Crystal record: Ag4Ga4S6TeSe (P1)

Ag4Ga4S6TeSe was modelled from Ag2Ga2S3Se (C2; itself made from AgGaS2 by substitution) by replacing 50% of the Se by Te in an ordered pattern.

We optimised the atoms and lattice with plane-wave PBE in VASP. We then ran the hybrid HSE06@PBE (GPAW) on the result. For comparison we relaxed it with the machine-learned potential PET-OMat-S.

Computing times, on virtual CPUs of a shared server
Method | k-points | One run
PBE (VASP) | 4×4×3 | not given
mBJ (VASP) | 4×4×3 | not given
HSE06@PBE (GPAW) | 2×2×2 | 1.9 min on 4 CPUs
PET-OMat-S | n/a | under 1 s on 1 CPU
One run is the wall time to compute the 16-atom cell from scratch, at fixed geometry with those k-points, plus any analysis of its bands, orbitals and charges, which differs between methods.

Spin-orbit coupling is left out of the properties listed below, though the crystal holds Te. The formation energy's elemental references include the S8 molecule.

The crystal is triclinic (P1). Its primitive cell in fractional coordinates:
a, b, c = 6.792, 6.905, 8.335 Å; α, β, γ = 88.39°, 90.14°, 74.93°
S 0.7124 0.7925 0.9246
S 0.2138 0.2846 0.418
S 0.674 0.3267 0.1761
S 0.1735 0.8265 0.6718
S 0.1701 0.3277 0.9657
S 0.6715 0.8278 0.4572
Ga 0.8171 0.4444 0.954
Ga 0.3164 0.9337 0.4419
Ga 0.3207 0.4286 0.1897
Ga 0.8188 0.9192 0.6872
Te 0.6901 0.3084 0.6953
Se 0.2046 0.7955 0.2009
Ag 0.8308 0.4511 0.4173
Ag 0.3212 0.9459 0.9243
Ag 0.2676 0.4442 0.6878
Ag 0.7974 0.9432 0.188

Method | Band gap (eV) | Formation energy (eV/atom) | Volume per atom (Å³) | Bulk modulus (GPa)
PBE | 0.68 | −0.458 | 23.58 | n/a
HSE06@PBE | 1.68 | n/a | n/a | n/a
PET-OMat-S | n/a | −0.465 | 23.61 | 54

In PBE the gap is direct in this ordered cell; the valence edge is mainly S p and Ag d; the conduction edge is mainly Ga s, S s and Ag s.

At 0 K, PET-OMat-S finds no imaginary vibration in a supercell of 64 atoms.